Relaxed structures: CaCuP

In CaCuP, one Cu atom in 8 was replaced by Mg, Ni or Zn. All runs used one cell of 24 atoms, in which the atoms and the lattice relaxed.

Mg substituting for Cu in CaCuP (P63/mmc), 1 in 8, relaxed in PBE (VASP):
{"group": "P-6m2", "cell": {"a": 8.13, "c": 8.042}, "sites": [["Ca", "2i", "2/3", "1/3", 0.2469], ["Ca", "6n", 0.1614, 0.3229, 0.2427], ["Cu", "1a", 0, 0, 0], ["Cu", "3j", 0.0009, 0.5005, 0], ["Cu", "3k", 0.33, 0.165, 0.5], ["Mg", "1d", "1/3", "2/3", 0.5], ["P", "1b", 0, 0, 0.5], ["P", "1c", "1/3", "2/3", 0], ["P", "3j", 0.3344, 0.1672, 0], ["P", "3k", 0.5062, 0.0124, 0.5]]}

Mg substituting for Cu in CaCuP (P63/mmc), 1 in 8, relaxed in LDA (CP2K):
{"group": "P-6m2", "cell": {"a": 7.956, "c": 7.867}, "sites": [["Ca", "2h", "1/3", "2/3", 0.2543], ["Ca", "6n", 0.3439, 0.1719, 0.2569], ["Cu", "1f", "2/3", "1/3", 0.5], ["Cu", "3j", 0.5019, 0.0039, 0], ["Cu", "3k", 0.1662, 0.3323, 0.5], ["Mg", "1a", 0, 0, 0], ["P", "1b", 0, 0, 0.5], ["P", "1e", "2/3", "1/3", 0], ["P", "3j", 0.1743, 0.3486, 0], ["P", "3k", 0.001, 0.5005, 0.5]]}

Ni substituting for Cu in CaCuP (P63/mmc), 1 in 8, relaxed in PBE (VASP):
{"group": "P-6m2", "cell": {"a": 8.026, "c": 8.006}, "sites": [["Ca", "2i", "2/3", "1/3", 0.25], ["Ca", "6n", 0.1688, 0.3376, 0.2515], ["Cu", "1a", 0, 0, 0], ["Cu", "3j", 0.5002, 0.0003, 0], ["Cu", "3k", 0.3353, 0.1676, 0.5], ["Ni", "1d", "1/3", "2/3", 0.5], ["P", "1b", 0, 0, 0.5], ["P", "1c", "1/3", "2/3", 0], ["P", "3j", 0.3331, 0.1666, 0], ["P", "3k", 0.0066, 0.5033, 0.5]]}

Ni substituting for Cu in CaCuP (P63/mmc), 1 in 8, relaxed in LDA (CP2K):
{"group": "P-6m2", "cell": {"a": 7.843, "c": 7.832}, "sites": [["Ca", "2h", "1/3", "2/3", 0.2496], ["Ca", "6n", 0.3295, 0.1648, 0.2486], ["Cu", "1f", "2/3", "1/3", 0.5], ["Cu", "3j", 0.0022, 0.5011, 0], ["Cu", "3k", 0.1668, 0.3336, 0.5], ["Ni", "1a", 0, 0, 0], ["P", "1b", 0, 0, 0.5], ["P", "1e", "2/3", "1/3", 0], ["P", "3j", 0.163, 0.3261, 0], ["P", "3k", 0.5001, 0.0002, 0.5]]}

Zn substituting for Cu in CaCuP (P63/mmc), 1 in 8, relaxed in PBE (VASP):
{"group": "P-6m2", "cell": {"a": 8.06, "c": 8.062}, "sites": [["Ca", "2h", "1/3", "2/3", 0.2548], ["Ca", "6n", 0.3371, 0.1685, 0.2548], ["Cu", "1f", "2/3", "1/3", 0.5], ["Cu", "3j", 0.501, 0.0019, 0], ["Cu", "3k", 0.1664, 0.3329, 0.5], ["P", "1b", 0, 0, 0.5], ["P", "1e", "2/3", "1/3", 0], ["P", "3j", 0.1691, 0.3383, 0], ["P", "3k", 0.0004, 0.5002, 0.5], ["Zn", "1a", 0, 0, 0]]}

Zn substituting for Cu in CaCuP (P63/mmc), 1 in 8, relaxed in LDA (CP2K):
{"group": "P-6m2", "cell": {"a": 7.872, "c": 7.892}, "sites": [["Ca", "2h", "1/3", "2/3", 0.2456], ["Ca", "6n", 0.3365, 0.1682, 0.2461], ["Cu", "1e", "2/3", "1/3", 0], ["Cu", "3j", 0.1665, 0.333, 0], ["Cu", "3k", 0.5009, 0.0018, 0.5], ["P", "1a", 0, 0, 0], ["P", "1f", "2/3", "1/3", 0.5], ["P", "3j", 0.0002, 0.5001, 0], ["P", "3k", 0.1693, 0.3387, 0.5], ["Zn", "1b", 0, 0, 0.5]]}
